Relaxed structures: WSe2

In WSe2, one Se atom in 16 was replaced by P, Cl or Te. All runs used one cell of 24 atoms, in which the atoms and the lattice relaxed.

P substituting for Se in WSe2 (P63/mmc), 1 in 16, relaxed in PBE+D3(BJ) (GPAW):
{"group": "P3m1", "cell": {"a": 6.562, "c": 12.579}, "sites": [["P", "1a", 0, 0, 0.8758], ["Se", "1a", 0, 0, 0.6175], ["Se", "1c", "2/3", "1/3", 0.1142], ["Se", "1c", "2/3", "1/3", 0.3809], ["Se", "3d", 0.0011, 0.5005, 0.8864], ["Se", "3d", 0.1654, 0.3309, 0.1135], ["Se", "3d", 0.167, 0.3341, 0.3814], ["Se", "3d", 0.5007, 0.0014, 0.6206], ["W", "1a", 0, 0, 0.248], ["W", "1c", "2/3", "1/3", 0.7541], ["W", "3d", 0.0006, 0.5003, 0.247], ["W", "3d", 0.1642, 0.3285, 0.7543]]}

Cl substituting for Se in WSe2 (P63/mmc), 1 in 16, spin-polarized, relaxed in PBE+D3(BJ) (VASP) (doubtful):
{"group": "P3m1", "cell": {"a": 6.527, "c": 12.855}, "sites": [["Cl", "1a", 0, 0, 0.8903], ["Se", "1a", 0, 0, 0.6062], ["Se", "1c", "2/3", "1/3", 0.1177], ["Se", "1c", "2/3", "1/3", 0.3821], ["Se", "3d", 0.0026, 0.5013, 0.8798], ["Se", "3d", 0.0073, 0.5036, 0.6218], ["Se", "3d", 0.1667, 0.3334, 0.1183], ["Se", "3d", 0.167, 0.3339, 0.3814], ["W", "1a", 0, 0, 0.25], ["W", "1c", "2/3", "1/3", 0.75], ["W", "3d", 0.1536, 0.3073, 0.75], ["W", "3d", 0.5003, 0.0006, 0.2498]]}

Te substituting for Se in WSe2 (P63/mmc), 1 in 16, relaxed in PBE+D3(BJ) (GPAW):
{"group": "P3m1", "cell": {"a": 6.579, "c": 12.873}, "sites": [["Se", "1a", 0, 0, 0.6183], ["Se", "1c", "2/3", "1/3", 0.1207], ["Se", "1c", "2/3", "1/3", 0.3825], ["Se", "3d", 0.1664, 0.3328, 0.3822], ["Se", "3d", 0.1674, 0.3349, 0.1213], ["Se", "3d", 0.5, 0.0001, 0.8778], ["Se", "3d", 0.5006, 0.0013, 0.6157], ["Te", "1a", 0, 0, 0.8941], ["W", "1a", 0, 0, 0.2512], ["W", "1c", "2/3", "1/3", 0.7471], ["W", "3d", 0.1685, 0.337, 0.7466], ["W", "3d", 0.5002, 0.0005, 0.2518]]}
